Relaxed structures: Ni2CoGaO6

Biaxial strain was applied to Ni2CoGaO6 in the (0001) plane. Positive strain is tensile. The atoms and the rest of the lattice relaxed, so that the only stress is the imposed one.

Ni2CoGaO6 (R3), spin-polarized, relaxed in r2SCAN (VASP):
{"group": "R3", "cell": {"a": 4.866, "c": 13.234}, "sites": [["Co", "3a", 0, 0, 0.9986], ["Ga", "3a", 0, 0, 0.5141], ["Ni", "3a", 0, 0, 0.3123], ["Ni", "3a", 0, 0, 0.7993], ["O", "9b", 0.0112, 0.3107, 0.9077], ["O", "9b", 0.0387, 0.6806, 0.0685]]}

Ni2CoGaO6 (R3), spin-polarized, relaxed in PBEsol (VASP):
{"group": "R3", "cell": {"a": 4.855, "c": 13.149}, "sites": [["Co", "3a", 0, 0, 0.0006], ["Ga", "3a", 0, 0, 0.4858], ["Ni", "3a", 0, 0, 0.2], ["Ni", "3a", 0, 0, 0.6887], ["O", "9b", 0.0127, 0.6999, 0.5977], ["O", "9b", 0.0385, 0.3612, 0.7596]]}

Ni2CoGaO6 (R3), +1% biaxial strain in the (0001) plane, spin-polarized, relaxed in r2SCAN (VASP):
{"group": "R3", "cell": {"a": 4.915, "c": 13.113}, "sites": [["Co", "3a", 0, 0, 0.999], ["Ga", "3a", 0, 0, 0.515], ["Ni", "3a", 0, 0, 0.3118], ["Ni", "3a", 0, 0, 0.7985], ["O", "9b", 0.0105, 0.3097, 0.9077], ["O", "9b", 0.0394, 0.6805, 0.0685]]}

Ni2CoGaO6 (R3), +1% biaxial strain in the (0001) plane, spin-polarized, relaxed in PBEsol (VASP):
{"group": "R3", "cell": {"a": 4.904, "c": 13.014}, "sites": [["Co", "3a", 0, 0, 0.0002], ["Ga", "3a", 0, 0, 0.4848], ["Ni", "3a", 0, 0, 0.2007], ["Ni", "3a", 0, 0, 0.6892], ["O", "9b", 0.0126, 0.7004, 0.5978], ["O", "9b", 0.0389, 0.3623, 0.7596]]}

Ni2CoGaO6 (R3), +2% biaxial strain in the (0001) plane, spin-polarized, relaxed in r2SCAN (VASP):
{"group": "R3", "cell": {"a": 4.963, "c": 12.997}, "sites": [["Co", "3a", 0, 0, 0.0007], ["Ga", "3a", 0, 0, 0.4841], ["Ni", "3a", 0, 0, 0.2021], ["Ni", "3a", 0, 0, 0.6887], ["O", "9b", 0.0136, 0.7067, 0.5982], ["O", "9b", 0.0345, 0.3581, 0.759]]}

Ni2CoGaO6 (R3), +2% biaxial strain in the (0001) plane, spin-polarized, relaxed in PBEsol (VASP):
{"group": "R3", "cell": {"a": 4.952, "c": 12.885}, "sites": [["Co", "3a", 0, 0, 0.0001], ["Ga", "3a", 0, 0, 0.5161], ["Ni", "3a", 0, 0, 0.3103], ["Ni", "3a", 0, 0, 0.7986], ["O", "9b", 0.0093, 0.3034, 0.9071], ["O", "9b", 0.0343, 0.6792, 0.0689]]}

Ni2CoGaO6 (R3), +3% biaxial strain in the (0001) plane, spin-polarized, relaxed in r2SCAN (VASP):
{"group": "R3", "cell": {"a": 5.012, "c": 12.882}, "sites": [["Co", "3a", 0, 0, 0.0004], ["Ga", "3a", 0, 0, 0.4832], ["Ni", "3a", 0, 0, 0.2029], ["Ni", "3a", 0, 0, 0.689], ["O", "9b", 0.0135, 0.7074, 0.5982], ["O", "9b", 0.0348, 0.3591, 0.759]]}

Ni2CoGaO6 (R3), +3% biaxial strain in the (0001) plane, spin-polarized, relaxed in PBEsol (VASP):
{"group": "R3", "cell": {"a": 5.001, "c": 12.755}, "sites": [["Co", "3a", 0, 0, 0.9996], ["Ga", "3a", 0, 0, 0.483], ["Ni", "3a", 0, 0, 0.202], ["Ni", "3a", 0, 0, 0.6902], ["O", "9b", 0.0123, 0.7012, 0.5978], ["O", "9b", 0.0397, 0.3646, 0.7596]]}

Ni2CoGaO6 (R3), +3% biaxial strain in the (0001) plane, other dimensions held, spin-polarized, relaxed in r2SCAN (VASP):
{"group": "R3", "cell": {"a": 5.012, "c": 13.233}, "sites": [["Co", "3a", 0, 0, 0.0014], ["Ga", "3a", 0, 0, 0.4841], ["Ni", "3a", 0, 0, 0.2022], ["Ni", "3a", 0, 0, 0.688], ["O", "9b", 0.0146, 0.7087, 0.5986], ["O", "9b", 0.0341, 0.3585, 0.7586]]}

Ni2CoGaO6 (R3), +3% biaxial strain in the (0001) plane, other dimensions held, spin-polarized, relaxed in PBEsol (VASP):
{"group": "R3", "cell": {"a": 5.001, "c": 13.149}, "sites": [["Co", "3a", 0, 0, 0.0006], ["Ga", "3a", 0, 0, 0.484], ["Ni", "3a", 0, 0, 0.2013], ["Ni", "3a", 0, 0, 0.6889], ["O", "9b", 0.0136, 0.7026, 0.5982], ["O", "9b", 0.0392, 0.3641, 0.7592]]}
